Computed properties of CsTlTeSe2 (C2/m)

The starting structure is a calculated one from the Alexandria database (agm004994975).

Method
The geometry is from r2SCAN (our DFT code, 500 eV cutoff) under symmetry constraints. Values from PBEsol (our DFT code), the machine-learned potential MACE-MPA-0+D3(BJ) and r2SCAN+rVV10 (our DFT code) follow a separate relaxation.

Computing times, on virtual CPUs of a shared AMD EPYC server
Method | k-points | One run
r2SCAN (our DFT code) | 5×5×3 | 99 s on 1 CPU
r2SCAN (VASP) | 5×5×3 | not given
PBEsol (our DFT code) | 5×5×3 | 65 s on 1 CPU
r2SCAN+rVV10 (our DFT code) | 5×5×3 | 41 s on 1 CPU
HSE06 (our DFT code) | 3×3×2 | 43 s on 2 CPUs
MACE-MPA-0+D3(BJ) | n/a | under 1 s on 1 CPU
One run is the wall time to compute the 10-atom cell from scratch, at fixed geometry with those k-points, plus any analysis of its bands, orbitals and charges, which differs between methods.

Structure
The crystal is monoclinic, C2/m (No. 12), with a = 14.872 Å, b = 5.423 Å, c = 11.820 Å, β = 128.7°. Its sites are Se 4i (0.2627, 0, 0.6364), 4i (0.2784, 0, 0.1525); Te 4i (0.7208, 0, 0.1295); Cs 4i (0.0130, 0, 0.2009); Tl 4i (0.3752, 0, 0.4695).

Properties
Property | r2SCAN | PBEsol | MACE-MPA-0+D3(BJ) | r2SCAN+rVV10
Formation energy (eV/atom) | −0.634 | −0.521 | −0.539 | −0.629
Volume per atom (Å³) | 37.19 | 34.78 | 36.59 | 35.15
Highest TO phonon at Γ (cm⁻¹) | n/a | 179 | 171 | n/a

It has no band gap in r2SCAN.

Stability
At 0 K, PBEsol finds almost no stiffness against one strain.